Relaxed structures: C12Cl8N4O2

In C12Cl8N4O2, every O atom was replaced by S or Se. Each began in the structure of C12Cl8N4O2, and the atoms and the lattice relaxed within its symmetry.

C12Cl8N4O2 (C2/m), unstable to distortion according to a learned potential, relaxed in r2SCAN+D4:
{"group": "C2/m", "cell": {"a": 9.292, "b": 6.763, "c": 13.147, "beta": 91.06}, "sites": [["C", "4i", 0.0638, 0.5, 0.404], ["C", "4i", 0.0952, 0.5, 0.5945], ["C", "4i", 0.1206, 0, 0.2338], ["C", "4i", 0.1446, 0.5, 0.7928], ["C", "4i", 0.1538, 0.5, 0.5001], ["C", "4i", 0.2235, 0, 0.1574], ["Cl", "4i", 0.007, 0.5, 0.1383], ["Cl", "4i", 0.0612, 0, 0.7806], ["Cl", "4i", 0.1692, 0, 0.5311], ["Cl", "4i", 0.1906, 0, 0.0306], ["N", "4i", 0.1738, 0.5, 0.6877], ["N", "4i", 0.1801, 0, 0.3243], ["O", "4i", 0.125, 0.5, 0.3235]]}

C12Cl8N4S2 (C2/m), unstable to distortion according to a learned potential, relaxed in rVV10:
{"group": "C2/m", "cell": {"a": 9.948, "b": 6.54, "c": 13.127, "beta": 91.46}, "sites": [["C", "4i", 0.0625, 0.5, 0.4048], ["C", "4i", 0.0842, 0.5, 0.5973], ["C", "4i", 0.1324, 0, 0.2389], ["C", "4i", 0.1427, 0.5, 0.5014], ["C", "4i", 0.1512, 0.5, 0.8013], ["C", "4i", 0.2191, 0, 0.1563], ["Cl", "4i", 0.0234, 0.5, 0.8865], ["Cl", "4i", 0.0403, 0, 0.7617], ["Cl", "4i", 0.1728, 0, 0.0299], ["Cl", "4i", 0.1862, 0, 0.5233], ["N", "4i", 0.1644, 0.5, 0.6925], ["N", "4i", 0.2003, 0, 0.3259], ["S", "4i", 0.1447, 0.5, 0.2962]]}

C12Cl8N4S2 (C2/m), unstable to distortion according to a learned potential, relaxed in r2SCAN+D4:
{"group": "C2/m", "cell": {"a": 9.972, "b": 6.633, "c": 13.205, "beta": 91.43}, "sites": [["C", "4i", 0.0617, 0.5, 0.4059], ["C", "4i", 0.0842, 0.5, 0.5963], ["C", "4i", 0.1358, 0, 0.2428], ["C", "4i", 0.1423, 0.5, 0.5018], ["C", "4i", 0.1501, 0.5, 0.7982], ["C", "4i", 0.2209, 0, 0.1606], ["Cl", "4i", 0.0251, 0.5, 0.8832], ["Cl", "4i", 0.0347, 0, 0.7577], ["Cl", "4i", 0.1738, 0, 0.0366], ["Cl", "4i", 0.1896, 0, 0.5231], ["N", "4i", 0.163, 0.5, 0.6906], ["N", "4i", 0.2038, 0, 0.3279], ["S", "4i", 0.141, 0.5, 0.2988]]}

C12Cl8N4S2 (C2/m), unstable to distortion according to a learned potential, relaxed in HSE06+D3(BJ):
{"group": "C2/m", "cell": {"a": 9.958, "b": 6.727, "c": 13.182, "beta": 91.48}, "sites": [["C", "4i", 0.0615, 0.5, 0.4061], ["C", "4i", 0.085, 0.5, 0.5963], ["C", "4i", 0.136, 0, 0.2426], ["C", "4i", 0.1427, 0.5, 0.5025], ["C", "4i", 0.1498, 0.5, 0.7976], ["C", "4i", 0.2218, 0, 0.1605], ["Cl", "4i", 0.0244, 0.5, 0.882], ["Cl", "4i", 0.0342, 0, 0.7586], ["Cl", "4i", 0.1756, 0, 0.0364], ["Cl", "4i", 0.1899, 0, 0.5226], ["N", "4i", 0.1634, 0.5, 0.6906], ["N", "4i", 0.204, 0, 0.3274], ["S", "4i", 0.1403, 0.5, 0.2998]]}

C12Cl8N4Se2 (C2/m), unstable to distortion according to a learned potential, relaxed in rVV10:
{"group": "C2/m", "cell": {"a": 8.69, "b": 6.927, "c": 15.159, "beta": 101.11}, "sites": [["C", "4i", 0.0722, 0.5, 0.5965], ["C", "4i", 0.0926, 0.5, 0.4331], ["C", "4i", 0.1174, 0.5, 0.7768], ["C", "4i", 0.1252, 0, 0.2137], ["C", "4i", 0.1587, 0.5, 0.526], ["C", "4i", 0.2417, 0, 0.1615], ["Cl", "4i", 0.0531, 0.5, 0.1827], ["Cl", "4i", 0.0742, 0, 0.8235], ["Cl", "4i", 0.134, 0, 0.4596], ["Cl", "4i", 0.2162, 0, 0.0469], ["N", "4i", 0.153, 0.5, 0.6901], ["N", "4i", 0.1869, 0, 0.3], ["Se", "4i", 0.248, 0, 0.6396]]}

C12Cl8N4Se2 (C2/m), unstable to distortion according to a learned potential, relaxed in r2SCAN+D4:
{"group": "C2/m", "cell": {"a": 8.65, "b": 7.006, "c": 15.245, "beta": 100.96}, "sites": [["C", "4i", 0.0715, 0.5, 0.5955], ["C", "4i", 0.0928, 0.5, 0.4341], ["C", "4i", 0.1139, 0.5, 0.7728], ["C", "4i", 0.1293, 0, 0.2171], ["C", "4i", 0.1585, 0.5, 0.526], ["C", "4i", 0.2462, 0, 0.1658], ["Cl", "4i", 0.0567, 0.5, 0.1882], ["Cl", "4i", 0.0685, 0, 0.8206], ["Cl", "4i", 0.1358, 0, 0.4605], ["Cl", "4i", 0.2225, 0, 0.0531], ["N", "4i", 0.151, 0.5, 0.6877], ["N", "4i", 0.19, 0, 0.3022], ["Se", "4i", 0.2484, 0, 0.6362]]}

C12Cl8N4Se2 (C2/m), unstable to distortion according to a learned potential, relaxed in HSE06+D3(BJ):
{"group": "C2/m", "cell": {"a": 8.593, "b": 7.012, "c": 15.193, "beta": 100.79}, "sites": [["C", "4i", 0.0714, 0.5, 0.5955], ["C", "4i", 0.0934, 0.5, 0.4341], ["C", "4i", 0.1126, 0.5, 0.7723], ["C", "4i", 0.1293, 0, 0.2173], ["C", "4i", 0.1591, 0.5, 0.526], ["C", "4i", 0.2478, 0, 0.166], ["Cl", "4i", 0.0594, 0.5, 0.1898], ["Cl", "4i", 0.0686, 0, 0.8209], ["Cl", "4i", 0.1348, 0, 0.4611], ["Cl", "4i", 0.2257, 0, 0.0533], ["N", "4i", 0.151, 0.5, 0.6876], ["N", "4i", 0.19, 0, 0.3023], ["Se", "4i", 0.2451, 0, 0.6355]]}
